Relaxed structures: AlH3

Hydrostatic pressure was applied to AlH3. The atoms and the lattice relaxed at each pressure.

AlH3 (R-3c), relaxed in LDA (VASP):
{"group": "R-3c", "cell": {"a": 4.291, "c": 11.698}, "sites": [["Al", "6b", 0, 0, 0], ["H", "18e", 0, 0.3411, 0.25]]}

AlH3 (R-3c), relaxed in PBE (SIESTA):
{"group": "R-3c", "cell": {"a": 4.527, "c": 11.979}, "sites": [["Al", "6b", 0, 0, 0], ["H", "18e", 0, 0.3718, 0.25]]}

AlH3 (R-3c), at 1.5 GPa, relaxed in PBEsol (Quantum ESPRESSO):
{"group": "R-3c", "cell": {"a": 4.276, "c": 11.698}, "sites": [["Al", "6b", 0, 0, 0], ["H", "18e", 0, 0.3381, 0.75]]}

AlH3 (R-3c), at 1.5 GPa, relaxed in LDA (VASP):
{"group": "R-3c", "cell": {"a": 4.232, "c": 11.626}, "sites": [["Al", "6b", 0, 0, 0], ["H", "18e", 0, 0.3334, 0.25]]}

AlH3 (R-3c), at 1.5 GPa, relaxed in PBE (SIESTA):
{"group": "R-3c", "cell": {"a": 4.407, "c": 11.876}, "sites": [["Al", "6b", 0, 0, 0], ["H", "18e", 0, 0.3536, 0.25]]}

AlH3 (R-3c), at 3 GPa, relaxed in PBEsol (Quantum ESPRESSO):
{"group": "R-3c", "cell": {"a": 4.221, "c": 11.628}, "sites": [["Al", "6b", 0, 0, 0], ["H", "18e", 0, 0.3311, 0.25]]}

AlH3 (R-3c), at 3 GPa, relaxed in LDA (VASP):
{"group": "R-3c", "cell": {"a": 4.183, "c": 11.56}, "sites": [["Al", "6b", 0, 0, 0], ["H", "18e", 0, 0.3273, 0.75]]}

AlH3 (R-3c), at 3 GPa, relaxed in PBE (SIESTA):
{"group": "R-3c", "cell": {"a": 4.329, "c": 11.791}, "sites": [["Al", "6b", 0, 0, 0], ["H", "18e", 0, 0.3429, 0.75]]}

AlH3 (R-3c), at 4.5 GPa, relaxed in PBEsol (Quantum ESPRESSO):
{"group": "R-3c", "cell": {"a": 4.176, "c": 11.562}, "sites": [["Al", "6b", 0, 0, 0], ["H", "18e", 0, 0.3252, 0.25]]}

AlH3 (R-3c), at 4.5 GPa, relaxed in LDA (VASP):
{"group": "R-3c", "cell": {"a": 4.142, "c": 11.495}, "sites": [["Al", "6b", 0, 0, 0], ["H", "18e", 0, 0.322, 0.25]]}

AlH3 (R-3c), at 4.5 GPa, relaxed in PBE (SIESTA):
{"group": "R-3c", "cell": {"a": 4.262, "c": 11.714}, "sites": [["Al", "6b", 0, 0, 0], ["H", "18e", 0, 0.3336, 0.75]]}

AlH3 (R-3c), at 6 GPa, relaxed in PBEsol (Quantum ESPRESSO):
{"group": "R-3c", "cell": {"a": 4.136, "c": 11.499}, "sites": [["Al", "6b", 0, 0, 0], ["H", "18e", 0, 0.3203, 0.75]]}

AlH3 (R-3c), at 6 GPa, relaxed in LDA (VASP):
{"group": "R-3c", "cell": {"a": 4.105, "c": 11.435}, "sites": [["Al", "6b", 0, 0, 0], ["H", "18e", 0, 0.3174, 0.25]]}

AlH3 (R-3c), at 6 GPa, relaxed in PBE (SIESTA):
{"group": "R-3c", "cell": {"a": 4.211, "c": 11.644}, "sites": [["Al", "6b", 0, 0, 0], ["H", "18e", 0, 0.3272, 0.75]]}
